Crystal record: PdBiSb (P-1)

The starting structure is that of Bi2Pd (P-1), with half of the Bi replaced by Sb in one ordered arrangement.

How was it computed?
The geometry is from PBE (VASP, 450 eV cutoff) under symmetry constraints. Values from the machine-learned potential PET-OMat-S follow a separate relaxation.

Computing times, on virtual CPUs of a shared server
Method | k-points | One run
PBE (VASP) | 10×7×6 | 4.3 min on 2 CPUs
PET-OMat-S | n/a | under 1 s on 1 CPU
One run is the wall time to compute the 6-atom cell from scratch, at fixed geometry with those k-points, plus any analysis of its bands, orbitals and charges, which differs between methods.

The relaxed crystal lies within 0.1 Å of the higher symmetry C2/m. In a test of crystals so near a higher symmetry, about one in twenty had stopped over 1 meV per atom short of its minimum. The density of states is a broadened average over interpolated bands, and can be 20% or more from the value at the Fermi level itself.

Where are the atoms?
The crystal is triclinic, P-1 (No. 2), with a = 4.231 Å, b = 5.586 Å, c = 6.806 Å, α = 78.3°, β = 71.9°, γ = 89.9°. Its sites are Pd 2i (0.776, 0.179, 0.447); Sb 2i (0.163, 0.313, 0.673); Bi 2i (0.431, 0.212, 0.137).

What does the calculation predict?
Property | PBE | PET-OMat-S
Formation energy (eV/atom) | −0.244 | −0.227
Volume per atom (Å³) | 24.90 | 24.91
Bulk modulus (GPa) | n/a | 55
Density of states at E_F (states/eV per atom) | 0.42 | n/a
Highest phonon at Γ (cm⁻¹) | n/a | 161

It has no band gap in PBE, and the states at the Fermi level are mainly Pd d, Bi p and Sb p. Local-orbital LDA in the program SIESTA disagrees on the bulk modulus, giving 77 GPa.

What is known of its stability?
At 0 K, local-orbital LDA in the program SIESTA finds no imaginary vibration at the zone centre.